Relaxed structures from a DFT study of interstitial Ta in As2Se3 (P21/c)

They can include metastable forms and reference structures, such as a clean host or a free molecule. Learned potentials proposed many of the starting structures, and made any amorphous part.

A periodic cell (As24Se36Ta, net moment 1 μB), relaxed in r2SCAN+rVV10:
61
Lattice="0 9.9959 0 0.1042 0 12.0943 12.9675 0 0.0064" pbc="T T T"
As 0.463 3.146 0
As 8.002 6.728 0.207
As 12.41 6.748 0.194
As 3.774 6.803 0.251
Se 0.055 8.82 1.217
Se 8.711 8.779 1.202
Se 6.145 2.005 1.307
Se 4.369 8.904 1.268
Se 10.667 1.938 1.44
Se 2.013 2.078 1.519
Se 10.884 5.903 1.906
Se 2.227 5.96 1.949
Se 6.482 6.056 1.976
As 10.265 8.012 2.894
As 1.641 8.092 2.907
As 5.931 8.199 2.958
As 9.168 2.942 3.142
As 4.949 3.074 3.142
As 0.611 3.042 3.278
Se 8.615 0.831 4.164
Se 4.357 0.996 4.22
Se 13.002 0.904 4.257
Se 8.854 6.98 4.594
Se 0.258 7.058 4.636
Se 4.544 7.09 4.638
Se 6.694 3.829 4.686
Se 10.715 3.759 4.826
Se 2.159 3.872 4.926
As 7.087 1.767 5.836
As 11.381 1.702 5.873
As 2.937 1.89 6.04
As 6.004 8.222 6.235
As 10.278 8.164 6.208
As 1.621 8.281 6.262
Se 6.663 6.144 7.247
Se 10.887 6.103 7.257
Se 2.261 6.218 7.299
Se 4.524 3.212 7.369
Se 8.579 2.861 7.484
Se 12.776 2.951 7.475
Se 12.93 9.036 7.909
Se 4.536 9.065 7.936
Se 8.799 9.043 7.952
As 8.187 6.925 8.949
As 12.451 6.912 8.93
As 3.837 6.941 8.972
As 2.354 1.215 9.14
As 7.193 1.806 9.169
As 11.444 1.94 9.204
Ta 3.902 3.202 9.83
Se 6.523 4.066 10.056
Se 10.914 4.023 10.275
Se 1.985 4.509 10.454
Se 2.44 7.911 10.709
Se 6.739 7.935 10.651
Se 11.072 7.917 10.681
Se 3.953 0.953 10.836
Se 0.298 1.174 10.755
Se 8.695 1.136 10.904
As 9.372 3.174 11.98
As 5.207 3.779 12.045

A periodic cell (As24Se36Ta, charge +5), relaxed in HSE06:
61
Lattice="0 9.9959 0 0.1042 0 12.0943 12.9675 0 0.0064" pbc="T T T"
As 8.146 6.788 0.14
As 12.486 6.832 0.132
Ta 2.296 9.922 0.058
As 3.599 7.06 0.163
Se 8.793 8.824 1.197
Se 2.011 2.023 1.387
Se 6.228 2.011 1.441
Se 0.188 8.849 1.368
Se 4.109 9.092 1.4
Se 10.573 1.956 1.468
Se 2.289 5.898 1.813
Se 6.518 6.019 1.797
Se 11 5.968 1.831
As 10.3 8.023 2.864
As 1.706 7.852 3.07
As 4.869 3.024 3.204
As 9.232 2.976 3.181
As 6.655 7.865 3.233
As 0.176 2.981 3.359
Se 4.275 0.941 4.221
Se 12.865 0.774 4.258
Se 8.666 0.929 4.26
Se 8.811 6.912 4.501
Se 4.86 7.052 4.587
Se 0.256 6.912 4.697
Se 11.02 3.697 4.755
Se 1.895 3.789 4.812
Se 6.449 3.806 4.845
As 2.654 1.754 5.817
As 7.108 1.793 5.916
As 11.396 1.637 5.973
As 1.695 8.192 6.215
As 10.204 8.215 6.227
As 6.031 8.405 6.235
Se 10.787 6.141 7.241
Se 2.539 6.162 7.167
Se 4.047 3.005 7.4
Se 6.385 6.291 7.386
Se 12.8 2.926 7.507
Se 8.516 2.987 7.517
Se 4.438 9.198 7.834
Se 0.105 8.972 7.86
Se 8.722 9.037 7.925
As 4.217 6.962 8.671
As 12.426 6.877 8.849
As 2.539 2.143 9.037
As 8.142 6.976 8.997
As 7.184 1.933 9.228
As 11.455 1.897 9.214
Se 2.105 4.184 10.198
Se 6.428 3.977 10.263
Se 11.098 3.957 10.347
Se 2.186 8.041 10.533
Se 11.158 7.951 10.63
Se 4.177 1.171 10.657
Se 6.842 8.034 10.706
Se 8.755 1.196 10.883
Se 0.132 1.174 10.988
As 4.92 3.141 11.942
As 0.614 3.332 11.888
As 9.376 3.216 11.95

A periodic cell (As24Se36Ta, charge +4, net moment 1 μB), relaxed in HSE06:
61
Lattice="0 9.9959 0 0.1042 0 12.0943 12.9675 0 0.0064" pbc="T T T"
As 12.469 6.752 0.129
Ta 2.261 9.892 0.051
As 8.13 6.761 0.152
As 3.618 6.983 0.185
Se 8.787 8.795 1.201
Se 0.192 8.795 1.326
Se 4.133 9.048 1.342
Se 6.215 2.014 1.444
Se 2.035 2.086 1.432
Se 10.583 1.93 1.484
Se 2.287 5.866 1.846
Se 6.506 6.011 1.826
Se 10.991 5.948 1.853
As 10.293 8.008 2.876
As 1.704 7.849 3.055
As 0.342 2.877 3.24
As 9.211 2.946 3.196
As 4.894 3.031 3.226
As 6.634 7.859 3.27
Se 12.899 0.742 4.226
Se 4.304 0.936 4.223
Se 8.626 0.875 4.247
Se 8.8 6.906 4.511
Se 4.869 7.031 4.643
Se 0.251 6.902 4.683
Se 1.939 3.75 4.794
Se 10.884 3.687 4.796
Se 6.482 3.791 4.868
As 2.701 1.741 5.834
As 11.384 1.63 5.9
As 7.106 1.756 5.922
As 1.649 8.2 6.214
As 10.209 8.2 6.238
As 6.041 8.364 6.316
Se 10.792 6.114 7.232
Se 2.482 6.188 7.197
Se 4.07 3.013 7.416
Se 6.462 6.261 7.383
Se 8.522 2.922 7.54
Se 12.774 2.904 7.472
Se 13.028 8.956 7.874
Se 4.418 9.211 7.872
Se 8.758 9.011 7.958
As 4.054 7.039 8.783
As 12.417 6.847 8.853
As 8.156 6.925 8.993
As 2.57 2.131 9.053
As 7.162 1.891 9.242
As 11.449 1.877 9.184
Se 2.079 4.171 10.198
Se 11.07 3.922 10.333
Se 6.444 3.956 10.256
Se 2.217 7.923 10.528
Se 11.153 7.91 10.642
Se 4.145 1.21 10.729
Se 6.837 7.989 10.702
Se 8.74 1.155 10.896
Se 0.138 1.152 10.979
As 0.612 3.303 11.899
As 4.935 3.208 11.966
As 9.376 3.167 11.964

A periodic cell (As24Se36Ta, charge +3), relaxed in HSE06:
61
Lattice="0 9.9959 0 0.1042 0 12.0943 12.9675 0 0.0064" pbc="T T T"
As 7.959 6.757 0.127
As 12.464 6.791 0.069
As 3.44 6.915 0.178
Ta 2.814 9.551 0.334
Se 0.315 8.793 1.25
Se 8.634 8.773 1.194
Se 4.95 9.548 1.387
Se 2.089 1.778 1.481
Se 10.54 1.941 1.485
Se 6.282 2.398 1.491
Se 2.075 5.675 1.723
Se 6.247 6.058 1.725
Se 11 6.024 1.813
As 10.224 8.057 2.845
As 1.769 7.704 2.908
As 6.183 8.022 3.018
As 9.285 3.013 3.233
As 0.295 2.839 3.335
As 4.817 3.153 3.284
Se 12.897 0.687 4.308
Se 4.304 1.014 4.258
Se 8.638 0.97 4.278
Se 8.904 6.953 4.536
Se 0.265 7 4.641
Se 4.614 7.098 4.571
Se 11.097 3.675 4.772
Se 1.9 3.749 4.864
Se 6.461 3.881 4.877
As 2.698 1.739 5.895
As 7.077 1.841 5.927
As 11.432 1.623 5.999
As 1.687 8.206 6.214
As 10.266 8.167 6.174
As 5.976 8.325 6.197
Se 10.877 6.127 7.23
Se 2.436 6.18 7.24
Se 6.439 6.249 7.289
Se 4.014 2.961 7.538
Se 8.49 2.997 7.547
Se 12.837 2.85 7.579
Se 0.082 9.005 7.835
Se 4.433 9.188 7.841
Se 8.745 9.027 7.854
As 4.034 7.041 8.81
As 12.451 6.913 8.859
As 8.123 6.965 8.897
As 2.541 1.925 9.133
As 7.155 1.92 9.238
As 11.465 1.836 9.299
Se 6.318 3.957 10.226
Se 2.088 3.954 10.281
Se 11.101 3.933 10.381
Se 2.269 7.956 10.467
Se 11.111 7.938 10.609
Se 6.786 8.019 10.601
Se 4.25 1.026 10.758
Se 0.1 0.975 10.937
Se 8.694 1.208 10.926
As 0.667 3.024 12
As 4.838 3.19 11.959
As 9.382 3.236 11.958

A periodic cell (As24Se36Ta, charge +2, net moment 3 μB), relaxed in HSE06:
61
Lattice="0 9.9959 0 0.1042 0 12.0943 12.9675 0 0.0064" pbc="T T T"
Ta 2.162 9.988 0.003
As 3.792 6.587 0.169
As 12.446 6.737 0.171
As 8.032 6.783 0.185
Se 4.359 8.793 0.981
Se 8.699 8.816 1.211
Se 0.205 8.787 1.336
Se 6.225 2.074 1.447
Se 2.058 2.191 1.437
Se 10.574 2.02 1.477
Se 2.341 5.856 1.936
Se 10.952 6 1.898
Se 6.397 6.069 1.856
As 10.249 8.085 2.889
As 5.872 8.154 2.9
As 1.787 7.944 2.993
As 0.415 2.951 3.232
As 4.875 3.084 3.203
As 9.223 3.056 3.203
Se 12.922 0.813 4.19
Se 4.276 0.972 4.167
Se 8.61 0.967 4.198
Se 4.584 7.099 4.63
Se 8.886 7.053 4.592
Se 0.34 7.005 4.665
Se 10.865 3.749 4.843
Se 1.979 3.77 4.849
Se 6.455 3.832 4.851
As 2.715 1.734 5.847
As 11.407 1.673 5.888
As 7.092 1.792 5.895
As 10.305 8.205 6.214
As 5.989 8.319 6.226
As 1.714 8.246 6.256
Se 2.449 6.211 7.256
Se 6.546 6.244 7.265
Se 10.934 6.161 7.258
Se 4.089 2.976 7.438
Se 8.506 2.947 7.518
Se 12.819 2.889 7.482
Se 0.157 9.014 7.936
Se 8.791 9.034 7.912
Se 4.469 9.17 7.923
As 8.178 6.945 8.909
As 12.519 6.904 8.905
As 4.014 7.029 8.872
As 2.645 2.033 9.112
As 11.528 1.837 9.212
As 7.146 1.912 9.221
Se 6.435 3.995 10.209
Se 2.095 4.123 10.167
Se 11.007 3.925 10.254
Se 6.82 7.98 10.631
Se 2.375 7.786 10.668
Se 11.175 7.917 10.663
Se 4.227 1.192 10.77
Se 8.697 1.182 10.899
Se 13.037 1.189 11.133
As 4.948 3.246 11.937
As 9.366 3.218 11.92
As 0.646 3.394 11.938

A periodic cell (As24Se36Ta, charge +1), relaxed in HSE06:
61
Lattice="0 9.9959 0 0.1042 0 12.0943 12.9675 0 0.0064" pbc="T T T"
As 12.159 6.25 0.048
As 3.797 6.796 0.024
As 7.988 6.804 0.164
Se 8.671 8.836 1.208
Se 0.508 9.065 1.236
Se 1.977 2.118 1.371
Se 6.33 2.099 1.42
Se 10.64 2.099 1.439
Se 4.098 8.802 1.363
Se 2.514 5.543 1.685
Se 6.452 5.999 1.861
Se 10.918 6.005 2.083
Ta 0.536 6.854 2.224
As 5.917 8.066 2.926
As 2.099 8.876 2.922
As 10.174 8.22 2.953
As 0.601 3.054 3.123
As 9.217 3.084 3.149
As 4.971 3.073 3.175
Se 8.612 0.982 4.139
Se 12.843 0.974 4.097
Se 4.495 0.968 4.203
Se 8.814 7.159 4.626
Se 12.915 6.813 4.702
Se 4.616 7.057 4.653
Se 2.166 3.748 4.804
Se 6.523 3.87 4.84
Se 10.739 3.86 4.842
As 2.833 1.705 5.824
As 11.386 1.795 5.836
As 7.137 1.824 5.883
As 1.507 8.106 6.083
As 10.262 8.231 6.298
As 5.999 8.282 6.257
Se 2.252 6.124 7.171
Se 6.644 6.229 7.286
Se 12.837 2.872 7.45
Se 10.683 6.174 7.413
Se 4.172 2.9 7.46
Se 8.544 2.986 7.502
Se 0.078 8.955 7.87
Se 4.383 9.046 7.879
Se 8.722 9.122 7.953
As 3.813 6.918 8.813
As 12.425 6.89 8.936
As 8.167 7.023 8.972
As 11.466 1.804 9.142
As 2.804 1.896 9.197
As 7.153 1.969 9.208
Se 10.919 3.923 10.122
Se 2.213 4.014 10.146
Se 6.535 4.061 10.2
Se 2.409 7.873 10.577
Se 6.702 8.006 10.692
Se 13.035 1.118 10.824
Se 11.286 7.996 10.777
Se 4.386 1.199 10.88
Se 8.694 1.208 10.894
As 0.653 3.203 11.821
As 5.013 3.251 11.903
As 9.388 3.255 11.871

A periodic cell (As24Se36Ta, net moment 1 μB), relaxed in HSE06:
61
Lattice="0 9.9959 0 0.1042 0 12.0943 12.9675 0 0.0064" pbc="T T T"
As 3.852 6.853 0.013
As 12.19 6.224 0.068
As 8.018 6.828 0.141
Se 8.694 8.854 1.206
Se 0.494 9.049 1.247
Se 1.965 2.096 1.392
Se 6.31 2.107 1.425
Se 4.099 8.811 1.352
Se 10.638 2.088 1.454
Se 2.42 5.488 1.603
Se 6.465 6.006 1.827
Se 10.878 5.96 2.056
Ta 0.521 6.815 2.273
As 5.928 8.076 2.886
As 10.2 8.187 2.93
As 2.064 8.782 2.95
As 0.592 3.072 3.127
As 4.948 3.091 3.178
As 9.216 3.084 3.16
Se 4.467 0.982 4.193
Se 8.608 0.981 4.152
Se 12.874 0.965 4.152
Se 4.633 7.071 4.628
Se 8.824 7.163 4.62
Se 12.864 6.807 4.746
Se 2.168 3.773 4.795
Se 6.513 3.883 4.839
Se 10.74 3.843 4.853
As 2.813 1.723 5.82
As 7.122 1.835 5.882
As 11.403 1.78 5.854
As 1.475 8.1 6.069
As 6.01 8.289 6.238
As 10.298 8.221 6.277
Se 2.258 6.137 7.178
Se 6.676 6.247 7.276
Se 10.699 6.174 7.416
Se 4.155 2.912 7.461
Se 12.839 2.879 7.469
Se 8.528 2.99 7.507
Se 4.382 9.062 7.841
Se 13.025 8.969 7.883
Se 8.77 9.14 7.935
As 3.811 6.946 8.817
As 12.434 6.906 8.954
As 8.214 7.048 8.955
As 11.475 1.794 9.156
As 2.798 1.892 9.198
As 7.141 1.974 9.215
Se 10.927 3.918 10.136
Se 2.207 4.002 10.159
Se 6.521 4.065 10.206
Se 2.424 7.893 10.571
Se 6.749 8.032 10.663
Se 13.039 1.098 10.831
Se 11.277 7.975 10.794
Se 4.38 1.184 10.879
Se 8.688 1.218 10.897
As 0.653 3.188 11.84
As 4.989 3.244 11.901
As 9.398 3.257 11.882

A periodic cell (As24Se36Ta, charge -1), relaxed in HSE06:
61
Lattice="0 9.9959 0 0.1042 0 12.0943 12.9675 0 0.0064" pbc="T T T"
As 12.515 6.661 0.201
As 4.024 6.823 0.202
As 8.099 6.893 0.158
Se 0.23 8.689 1.232
Se 8.858 8.908 1.256
Se 4.399 8.995 1.311
Se 1.862 2.002 1.516
Se 6.386 2.002 1.542
Se 10.565 2.009 1.51
Se 2.486 5.852 1.842
Se 10.912 5.893 1.844
Se 6.59 6.117 1.878
As 1.828 7.913 2.873
As 10.383 8.004 2.865
As 6.016 8.223 2.887
As 4.844 3.056 3.09
As 0.459 2.979 3.244
As 9.17 2.987 3.228
Se 4.283 0.956 4.144
Se 12.808 0.875 4.223
Se 8.587 0.915 4.269
Se 0.435 6.869 4.583
Se 8.98 7.016 4.573
Se 4.687 7.096 4.586
Se 6.354 3.817 4.826
Se 2.036 3.717 4.91
Se 10.713 3.753 4.921
As 2.757 1.656 5.864
As 11.296 1.681 5.927
As 6.988 1.776 5.879
As 1.822 8.045 6.217
As 10.426 8.128 6.19
As 6.005 8.337 6.204
Se 6.693 6.301 7.247
Se 2.532 6.042 7.296
Se 10.963 6.085 7.29
Se 4.062 2.79 7.608
Se 12.729 2.789 7.575
Se 8.171 2.986 7.614
Se 4.41 9.139 7.822
Se 8.925 9.124 7.8
Se 0.262 8.881 7.886
As 12.605 6.805 8.898
As 4.095 6.968 8.921
As 8.237 7.098 8.914
As 6.912 1.55 9.087
As 2.586 1.676 9.176
As 11.311 1.839 9.287
Se 1.885 3.787 10.136
Se 10.799 3.967 10.254
Se 7.019 4.747 10.541
As 4.425 4.523 10.642
Se 2.596 7.766 10.647
Se 11.27 7.827 10.64
Se 6.904 8.204 10.635
Se 12.808 1.001 10.982
Se 4.024 1.073 11.007
Se 8.343 1.256 11.032
Ta 5.923 2.657 11.248
As 0.49 3.052 12.005
As 9.277 3.306 12.012

A periodic cell (As24Se36Ta, charge -2, net moment 1 μB), relaxed in HSE06:
61
Lattice="0 9.9959 0 0.1042 0 12.0943 12.9675 0 0.0064" pbc="T T T"
As 8.091 6.862 0.145
As 4.053 6.742 0.197
As 12.503 6.657 0.209
Se 0.256 8.683 1.221
Se 8.839 8.916 1.227
Se 4.396 8.978 1.303
Se 1.87 1.98 1.504
Se 6.422 1.975 1.544
Se 10.603 2.011 1.525
Se 2.488 5.823 1.851
Se 10.895 5.947 1.865
Se 6.617 6.109 1.9
As 1.853 7.904 2.864
As 10.363 8.073 2.861
As 6.006 8.232 2.876
As 4.86 3.012 3.071
As 0.461 2.961 3.228
As 9.203 2.985 3.229
Se 4.28 0.93 4.156
Se 12.805 0.876 4.245
Se 8.615 0.915 4.273
Se 0.439 6.891 4.581
Se 4.685 7.098 4.583
Se 8.977 7.061 4.575
Se 6.361 3.804 4.804
Se 2.036 3.7 4.892
Se 10.741 3.774 4.921
As 2.761 1.658 5.88
As 11.281 1.702 5.939
As 7.017 1.786 5.893
As 1.839 8.046 6.23
As 10.412 8.153 6.213
As 5.99 8.345 6.208
Se 6.69 6.287 7.223
Se 2.522 6.017 7.283
Se 10.979 6.099 7.286
Se 4.014 2.837 7.625
Se 12.721 2.812 7.579
Se 8.204 2.964 7.617
Se 4.397 9.128 7.82
Se 8.905 9.116 7.831
Se 0.281 8.894 7.898
As 12.616 6.809 8.901
As 4.112 6.903 8.914
As 8.213 7.064 8.916
As 6.812 1.505 9.041
As 2.533 1.73 9.192
As 11.286 1.9 9.299
Se 1.846 3.841 10.151
Se 10.873 4.036 10.313
Se 7.006 4.727 10.528
As 4.474 4.53 10.593
Se 11.271 7.831 10.639
Se 6.876 8.166 10.631
Se 2.62 7.68 10.651
Se 3.99 1.028 10.965
Se 12.782 1.028 10.98
Se 8.226 1.327 10.996
Ta 5.932 2.587 11.232
As 0.49 3.068 12.016
As 9.369 3.378 12.066

A periodic cell (As24Se36Ta, charge -3), relaxed in HSE06:
61
Lattice="0 9.9959 0 0.1042 0 12.0943 12.9675 0 0.0064" pbc="T T T"
As 8.279 6.933 0.047
Ta 2.673 7.486 1.015
Se 0.313 8.51 1.094
Se 8.956 8.964 1.102
Se 4.676 8.962 1.19
Se 1.86 1.799 1.443
Se 10.425 2.157 1.444
Se 6.109 2.399 1.449
As 4.175 5.449 1.52
Se 1.732 5.265 1.645
Se 10.852 5.966 1.694
Se 6.946 6.124 1.881
As 10.471 8.078 2.769
As 6.242 8.199 2.896
As 0.527 2.881 3.171
As 4.661 3.176 3.215
As 9.098 3.175 3.199
As 2.252 8.551 3.261
Se 8.459 1.091 4.194
Se 12.854 0.814 4.266
Se 4.412 0.908 4.288
Se 4.845 7.055 4.471
Se 9.02 7.114 4.461
Se 0.586 7.197 4.464
Se 10.759 3.862 4.799
Se 6.283 4.011 4.841
Se 2.028 3.682 4.882
As 2.789 1.635 5.887
As 11.321 1.8 5.864
As 6.912 1.957 5.874
As 10.395 8.286 6.104
As 1.723 8.29 6.246
As 6.004 8.31 6.206
Se 10.969 6.228 7.115
Se 6.675 6.278 7.238
Se 2.354 6.264 7.346
Se 4.053 2.916 7.521
Se 12.727 2.908 7.521
Se 8.318 3.094 7.535
Se 8.876 9.135 7.805
Se 13.003 9.15 7.818
Se 4.496 9.115 7.938
As 8.274 7.051 8.849
As 12.444 7.072 8.829
As 3.845 7.073 9.086
As 2.771 1.732 9.235
As 11.336 1.903 9.241
As 6.839 2.116 9.241
Se 2.102 3.873 10.187
Se 10.788 4.038 10.216
Se 6.231 4.216 10.253
Se 10.965 8.05 10.455
Se 6.882 8.034 10.576
Se 2.264 8.053 10.621
Se 4.386 1.006 10.777
Se 12.839 1.072 10.903
Se 8.435 1.318 10.882
As 4.65 3.344 11.925
As 9.188 3.341 11.882
As 0.64 3.125 11.95
As 12.372 6.732 11.964

A periodic cell (As24Se36Ta, charge +3, net moment 2 μB), relaxed in HSE06:
61
Lattice="0 9.9959 0 0.1042 0 12.0943 12.9675 0 0.0064" pbc="T T T"
As 12.454 6.732 0.147
As 3.765 6.737 0.202
As 8.085 6.804 0.154
Se 8.751 8.84 1.188
Se 4.094 8.903 1.204
Se 0.207 8.786 1.308
Se 6.228 2.066 1.433
Se 2.054 2.169 1.405
Se 10.582 1.996 1.462
Se 6.475 6.046 1.845
Se 2.324 5.847 1.903
Se 10.951 5.968 1.869
As 10.266 8.051 2.858
As 1.757 7.902 3.012
As 0.416 2.923 3.214
As 9.207 3 3.181
As 4.886 3.06 3.205
As 6.54 7.934 3.246
Se 12.919 0.791 4.191
Se 8.613 0.92 4.214
Se 4.297 0.951 4.176
Se 8.763 6.996 4.498
Se 0.272 6.948 4.642
Se 4.849 7.063 4.682
Se 10.845 3.729 4.806
Se 1.978 3.765 4.815
Se 6.468 3.821 4.855
As 2.74 1.748 5.834
As 11.394 1.667 5.868
As 7.096 1.783 5.901
As 1.629 8.232 6.206
As 10.229 8.229 6.232
As 6.041 8.37 6.366
Se 10.794 6.141 7.227
Se 2.424 6.221 7.209
Se 6.6 6.269 7.331
Se 4.102 3.023 7.416
Se 8.52 2.94 7.521
Se 12.772 2.91 7.468
Se 12.991 8.991 7.855
Se 4.412 9.193 7.936
Se 8.805 9.057 7.97
As 12.437 6.875 8.845
As 3.949 7.044 8.86
As 8.201 6.959 8.989
As 2.615 2.124 9.063
As 7.141 1.926 9.222
As 11.465 1.872 9.194
Se 6.435 4 10.228
Se 2.112 4.193 10.174
Se 10.997 3.946 10.261
Se 2.291 7.787 10.636
Se 11.169 7.907 10.644
Se 4.187 1.234 10.731
Se 6.814 8.008 10.672
Se 8.699 1.189 10.891
Se 0.15 1.236 10.999
As 9.362 3.212 11.931
As 0.657 3.399 11.918
As 4.941 3.254 11.954
Ta 2.307 9.963 12.078

A periodic cell (As24Se36Ta, charge +2, net moment 1 μB), relaxed in HSE06:
61
Lattice="0 9.9959 0 0.1042 0 12.0943 12.9675 0 0.0064" pbc="T T T"
As 4.023 6.305 0.241
As 12.454 6.691 0.153
As 7.987 6.829 0.158
Se 4.213 8.789 1.101
Se 8.676 8.845 1.198
Se 0.294 8.706 1.318
Se 2.117 2.091 1.429
Se 6.192 2.38 1.429
Se 10.536 2.002 1.474
Se 6.295 6.177 1.846
Se 10.928 6.009 1.879
Se 2.474 5.687 1.95
As 10.24 8.102 2.867
As 5.905 8.291 2.928
As 1.894 7.827 2.965
As 0.426 2.866 3.202
As 9.21 3.052 3.21
As 4.86 3.197 3.253
Se 4.325 1.034 4.15
Se 12.911 0.74 4.183
Se 8.584 0.978 4.227
Se 0.38 6.95 4.618
Se 8.853 7.087 4.564
Se 4.648 7.172 4.642
Se 10.893 3.718 4.824
Se 1.921 3.718 4.859
Se 6.484 3.9 4.889
As 2.733 1.697 5.835
As 11.389 1.632 5.864
As 7.064 1.841 5.915
As 1.718 8.218 6.222
As 10.296 8.196 6.214
As 6.024 8.373 6.28
Se 6.624 6.274 7.238
Se 10.9 6.144 7.257
Se 2.453 6.202 7.253
Se 4.051 2.954 7.447
Se 12.766 2.849 7.489
Se 8.476 2.97 7.563
Se 0.122 9.001 7.865
Se 8.826 9.075 7.926
Se 4.475 9.168 7.956
As 12.527 6.897 8.871
As 3.99 7.028 8.905
As 8.192 6.983 8.919
As 2.562 1.979 9.069
As 11.486 1.808 9.23
As 7.036 2.029 9.264
Se 2.113 4.095 10.156
Se 6.378 4.155 10.217
Se 11.055 3.895 10.285
Se 6.788 8.028 10.615
Se 4.116 1.125 10.705
Se 2.41 7.675 10.717
Se 11.203 7.904 10.658
Se 8.594 1.257 10.92
Se 0.186 1.135 11.046
As 0.709 3.313 11.941
As 9.363 3.254 11.938
As 4.8 3.484 11.912
Ta 2.409 9.873 12.087

A periodic cell (As24Se36Ta, charge +5), relaxed in DD-RSH-CAM:
61
Lattice="0 9.9959 0 0.1042 0 12.0943 12.9675 0 0.0064" pbc="T T T"
As 8.144 6.79 0.141
As 12.487 6.832 0.134
Ta 2.294 9.924 0.056
As 3.602 7.056 0.167
Se 8.791 8.825 1.199
Se 2.011 2.029 1.386
Se 6.228 2.01 1.44
Se 0.19 8.848 1.37
Se 4.107 9.091 1.4
Se 10.573 1.955 1.468
Se 2.291 5.895 1.817
Se 6.515 6.021 1.796
Se 11 5.969 1.832
As 10.3 8.024 2.864
As 1.707 7.85 3.071
As 4.87 3.024 3.202
As 9.233 2.977 3.18
As 6.652 7.865 3.233
As 0.178 2.979 3.357
Se 4.273 0.943 4.219
Se 12.866 0.774 4.258
Se 8.666 0.93 4.26
Se 8.813 6.914 4.501
Se 4.861 7.05 4.588
Se 0.256 6.909 4.697
Se 11.02 3.699 4.754
Se 1.895 3.791 4.811
Se 6.448 3.807 4.845
As 2.654 1.757 5.815
As 7.108 1.794 5.915
As 11.396 1.638 5.97
As 1.695 8.189 6.216
As 10.206 8.214 6.229
As 6.03 8.403 6.237
Se 10.788 6.14 7.242
Se 2.539 6.16 7.168
Se 4.047 3.007 7.399
Se 6.385 6.29 7.387
Se 12.798 2.926 7.506
Se 8.514 2.988 7.516
Se 4.437 9.198 7.833
Se 0.107 8.97 7.862
Se 8.721 9.035 7.924
As 4.215 6.964 8.673
As 12.425 6.876 8.852
As 2.54 2.145 9.036
As 8.141 6.975 8.997
As 7.185 1.933 9.227
As 11.454 1.896 9.212
Se 2.105 4.187 10.195
Se 6.429 3.976 10.262
Se 11.098 3.956 10.346
Se 2.189 8.035 10.536
Se 11.159 7.952 10.632
Se 4.175 1.172 10.657
Se 6.842 8.035 10.705
Se 8.756 1.195 10.883
Se 0.132 1.176 10.986
As 4.921 3.142 11.941
As 0.613 3.334 11.885
As 9.376 3.214 11.951

A periodic cell (As24Se36Ta, charge +4, net moment 1 μB), relaxed in DD-RSH-CAM:
61
Lattice="0 9.9959 0 0.1042 0 12.0943 12.9675 0 0.0064" pbc="T T T"
Ta 2.259 9.894 0.05
As 12.47 6.753 0.13
As 8.129 6.763 0.152
As 3.621 6.978 0.187
Se 8.785 8.796 1.204
Se 0.192 8.792 1.329
Se 4.133 9.043 1.34
Se 6.214 2.013 1.443
Se 2.033 2.091 1.43
Se 10.583 1.928 1.484
Se 2.29 5.864 1.85
Se 6.503 6.013 1.825
Se 10.991 5.949 1.854
As 10.293 8.009 2.876
As 1.705 7.847 3.056
As 0.342 2.879 3.239
As 9.212 2.947 3.196
As 4.894 3.032 3.225
As 6.632 7.859 3.27
Se 12.899 0.744 4.224
Se 4.302 0.938 4.221
Se 8.626 0.876 4.247
Se 8.802 6.908 4.51
Se 4.869 7.029 4.644
Se 0.252 6.9 4.683
Se 10.884 3.688 4.796
Se 1.938 3.752 4.794
Se 6.481 3.793 4.867
As 2.701 1.744 5.833
As 11.384 1.631 5.898
As 7.105 1.758 5.92
As 1.649 8.197 6.215
As 10.212 8.198 6.24
As 6.04 8.362 6.317
Se 10.793 6.113 7.234
Se 2.483 6.186 7.198
Se 4.07 3.016 7.415
Se 6.461 6.26 7.383
Se 8.52 2.923 7.539
Se 12.772 2.904 7.471
Se 13.029 8.953 7.876
Se 4.417 9.21 7.873
Se 8.757 9.009 7.958
As 4.054 7.038 8.785
As 12.416 6.846 8.856
As 8.154 6.925 8.993
As 2.573 2.134 9.052
As 7.163 1.89 9.241
As 11.449 1.876 9.182
Se 2.079 4.173 10.196
Se 11.069 3.921 10.332
Se 6.445 3.955 10.255
Se 2.221 7.918 10.531
Se 11.154 7.911 10.644
Se 4.146 1.213 10.729
Se 6.838 7.991 10.702
Se 8.74 1.154 10.895
Se 0.137 1.154 10.977
As 0.61 3.305 11.895
As 4.936 3.208 11.964
As 9.376 3.166 11.964

A periodic cell (As24Se36Ta, charge +3), relaxed in DD-RSH-CAM:
61
Lattice="0 9.9959 0 0.1042 0 12.0943 12.9675 0 0.0064" pbc="T T T"
As 7.957 6.758 0.127
As 12.462 6.791 0.069
As 3.445 6.911 0.18
Ta 2.813 9.551 0.337
Se 8.632 8.773 1.196
Se 0.314 8.791 1.251
Se 4.956 9.549 1.384
Se 2.087 1.781 1.48
Se 10.539 1.94 1.485
Se 6.281 2.397 1.49
Se 2.077 5.674 1.725
Se 6.247 6.059 1.725
Se 10.999 6.025 1.814
As 10.222 8.058 2.846
As 1.768 7.703 2.906
As 6.18 8.023 3.018
As 9.286 3.014 3.233
As 0.297 2.838 3.334
As 4.818 3.155 3.283
Se 12.898 0.688 4.308
Se 4.304 1.017 4.257
Se 8.638 0.971 4.278
Se 8.905 6.952 4.537
Se 0.267 6.999 4.64
Se 4.613 7.097 4.571
Se 11.095 3.676 4.772
Se 1.9 3.751 4.863
Se 6.461 3.883 4.876
As 2.699 1.742 5.894
As 7.076 1.843 5.926
As 11.431 1.624 5.997
As 1.687 8.203 6.216
As 10.267 8.165 6.175
As 5.975 8.323 6.198
Se 10.878 6.126 7.231
Se 2.436 6.178 7.241
Se 6.438 6.249 7.289
Se 4.014 2.963 7.538
Se 8.489 2.998 7.547
Se 12.835 2.85 7.578
Se 0.084 9.003 7.836
Se 4.432 9.188 7.842
Se 8.745 9.026 7.854
As 4.032 7.041 8.811
As 12.45 6.913 8.86
As 8.122 6.965 8.897
As 2.543 1.925 9.133
As 7.156 1.919 9.237
As 11.465 1.836 9.298
Se 6.318 3.956 10.224
Se 2.089 3.954 10.28
Se 11.1 3.932 10.381
Se 2.27 7.952 10.472
Se 11.111 7.939 10.609
Se 6.787 8.021 10.601
Se 4.249 1.026 10.76
Se 0.1 0.975 10.936
Se 8.695 1.207 10.925
As 0.666 3.025 11.997
As 4.838 3.191 11.957
As 9.382 3.235 11.958
